Ag3In4 (I4/mmm)

The starting structure is that of In (I4/mmm), with 3/7 of the In replaced by Ag in one ordered arrangement.

How was it computed?
VASP relaxed the cell in LDA, with PBE PAW potentials (Ag, In_d), a 450 eV cutoff, Gaussian smearing of 0.1 eV. A copy was also relaxed with the machine-learned potential PET-OMat-S.

Computing times, on virtual CPUs of a shared server
Method | k-points | One run
LDA (VASP) | 12×12×12 | 4.1 min on 2 CPUs
PET-OMat-S | n/a | under 1 s on 1 CPU
One run is the wall time to compute the 7-atom cell from scratch, at fixed geometry with those k-points, plus any analysis of its bands, orbitals and charges, which differs between methods.

A machine-learned potential finds that this structure, once disturbed, distorts and gains at least 16 meV per atom. The density of states is a broadened average over interpolated bands, and can be 20% or more from the value at the Fermi level itself.

What does the calculation predict?
Formation energy (eV/atom): LDA gives 0.003, PET-OMat-S gives 0.008
Volume per atom (Å³): LDA gives 19.88, PET-OMat-S gives 21.99
Density of states at E_F (states/eV per atom): LDA gives 0.32

It has no band gap in LDA.

What is known of its stability?
At 0 K, PET-OMat-S finds a vibration that is very soft or unstable.

Where are the atoms?
The crystal is tetragonal (I4/mmm). Its primitive cell in POSCAR format:
Ag3In4
1.0
0 -3.0797 0
3.0797 0 0
-1.5399 -1.5399 14.67
Ag In
3 4
Direct
0.3639 0.6361 0.2723
0.6361 0.3639 0.7277
0.5 0.5 0
0.7945 0.2055 0.4109
0.2055 0.7945 0.5891
0.0684 0.9316 0.8633
0.9316 0.0684 0.1367